Relaxed structures: K2NaZnF6

In K2NaZnF6, every K atom was replaced by Li, Rb or Cs. Each began in the structure of K2NaZnF6, and the atoms and the lattice relaxed within its symmetry.

Li2NaZnF6 (I4/m), unstable to distortion according to a learned potential, relaxed in r2SCAN:
{"group": "I4/m", "cell": {"a": 5.562, "c": 7.732}, "sites": [["F", "4e", 0, 0, 0.2631], ["F", "8h", 0.1342, 0.6723, 0.5], ["Li", "4d", 0, 0.5, 0.25], ["Na", "2a", 0, 0, 0], ["Zn", "2b", 0, 0, 0.5]]}

Li2NaZnF6 (I4/m), unstable to distortion according to a learned potential, relaxed in HSE06:
{"group": "I4/m", "cell": {"a": 5.674, "c": 7.655}, "sites": [["F", "4e", 0, 0, 0.2648], ["F", "8h", 0.1326, 0.6724, 0.5], ["Li", "4d", 0, 0.5, 0.25], ["Na", "2a", 0, 0, 0], ["Zn", "2b", 0, 0, 0.5]]}
